Crystal record: ZrFe2Ge (Fm-3m)

ZrFe2Ge was derived from HfFe2Ge (Fm-3m) by replacing Hf by Zr.

Method
VASP relaxed the cell in r2SCAN, with PBE PAW potentials (Fe, Ge_d, Zr_sv), a 500 eV cutoff, Gaussian smearing of 0.02 eV. A copy was also relaxed with the hybrid HSE06 (VASP) and PBEsol (VASP).

Computing times, on virtual CPUs of a shared Intel Xeon server
Method | k-points | One run
r2SCAN (VASP) | 8×8×8 | not given
r2SCAN (GPAW) | 8×8×8 | 73 s on 2 CPUs
PBEsol (VASP) | 8×8×8 | not given
TASK (GPAW) | 8×8×8 | 21 s on 2 CPUs
mBJ (VASP) | 8×8×8 | not given
r2SCAN+SOC (VASP) | 8×8×8 | not given
HSE06 (VASP) | 4×4×4 | not given
M06-SX (VASP) | 4×4×4 | not given
RPA@r2SCAN (VASP) | n/a | not given
PBEsol+DMFT (w2dynamics) | 18×18×18 | not given
One run is the wall time to compute the 4-atom cell from scratch, at fixed geometry with those k-points, plus any analysis of its bands, orbitals and charges, which differs between methods. Semilocal runs correct the energies, forces and stresses of HSE06 (VASP) and M06-SX (VASP) for a coarse k-mesh, and a single run's time leaves them out. The RPA's time for a cell covers about twenty starts of its program, on the primitive cell and several k-meshes, which count as one run. DMFT's k-points and times are for primitive cells, which can have fewer atoms, and one run covers its bands and all the iterations of its loop.

The properties listed below are for a state with no moment on Fe. The HSE06 k-mesh is coarse, which can put its gap about 0.1 eV off.

Structure
The crystal is cubic, Fm-3m (No. 225), with a = 5.969 Å. Its sites are Fe 8c (1/4, 1/4, 1/4); Ge 4b (0, 0, 1/2); Zr 4a (0, 0, 0).

Properties
Property | Method and value
Band gap (eV) | r2SCAN gives 0.53, HSE06 gives 1.84, PBEsol gives 0.09
Formation energy (eV/atom) | r2SCAN gives −0.142, HSE06 gives 0.064, PBEsol gives −0.421
Volume per atom (Å³) | r2SCAN gives 13.29, HSE06 gives 13.18, PBEsol gives 13.07
Bulk modulus (GPa) | r2SCAN gives 206, PBEsol gives 210
Harmonic-mean hole mass (m_e) | r2SCAN gives 0.37, HSE06 gives 0.35
Shear modulus (GPa) | r2SCAN gives 117, PBEsol gives 105

In r2SCAN the gap is nearly direct; the valence edge is mainly Fe d; the conduction edge is mainly Fe d. The machine-learned potential SevenNet-0 disagrees on the shear modulus, giving 28 GPa. The hybrid M06-SX in the program VASP disagrees on the band gap, giving 2.35 eV. Dynamical mean-field theory (PBEsol+DMFT in w2dynamics; U = 6.6 eV and J = 0.82 eV on Fe d) describes the paramagnet at 600 K. Such results depend on U and J. The paramagnet is a semimetal, or has a gap too narrow to survive at this temperature. It has no large unscreened d moment.

Stability
At 0 K, PBEsol finds no imaginary vibration at the zone centre. The RPA's numerical error is about 5 meV per atom in a crystal with a clear gap and 15 in one without, or at times three times that, so it doesn't resolve smaller differences. Its formation energies count from magnetic elements whose own energies can be 0.1 to 0.2 eV per atom off. In RPA@r2SCAN (VASP), at the r2SCAN geometry, this crystal's formation energy from the elements is −0.305 eV/atom.